Relaxed structures: HfAgZn4

In HfAgZn4, every Ag atom was replaced by Pd or Cd. Each began in the structure of HfAgZn4, and the atoms and the lattice relaxed within its symmetry.

HfAgZn4 (P4/mmm), relaxed in PBEsol (our DFT code):
{"group": "P4/mmm", "cell": {"a": 3.007, "c": 10.201}, "sites": [["Ag", "1d", 0.5, 0.5, 0.5], ["Hf", "1a", 0, 0, 0], ["Zn", "2g", 0, 0, 0.3341], ["Zn", "2h", 0.5, 0.5, 0.1872]]}

HfAgZn4 (P4/mmm), relaxed in N12 (VASP):
{"group": "P4/mmm", "cell": {"a": 3.018, "c": 10.327}, "sites": [["Ag", "1d", 0.5, 0.5, 0.5], ["Hf", "1a", 0, 0, 0], ["Zn", "2g", 0, 0, 0.3339], ["Zn", "2h", 0.5, 0.5, 0.186]]}

HfPdZn4 (P4/mmm), relaxed in N12 (VASP):
{"group": "P4/mmm", "cell": {"a": 3.001, "c": 10.121}, "sites": [["Hf", "1a", 0, 0, 0], ["Pd", "1d", 0.5, 0.5, 0.5], ["Zn", "2g", 0, 0, 0.3471], ["Zn", "2h", 0.5, 0.5, 0.1926]]}

HfCdZn4 (P4/mmm), relaxed in PBEsol (our DFT code):
{"group": "P4/mmm", "cell": {"a": 3.069, "c": 10.257}, "sites": [["Cd", "1d", 0.5, 0.5, 0.5], ["Hf", "1a", 0, 0, 0], ["Zn", "2g", 0, 0, 0.3185], ["Zn", "2h", 0.5, 0.5, 0.1795]]}

HfCdZn4 (P4/mmm), relaxed in N12 (VASP):
{"group": "P4/mmm", "cell": {"a": 3.077, "c": 10.417}, "sites": [["Cd", "1d", 0.5, 0.5, 0.5], ["Hf", "1a", 0, 0, 0], ["Zn", "2g", 0, 0, 0.3185], ["Zn", "2h", 0.5, 0.5, 0.1781]]}
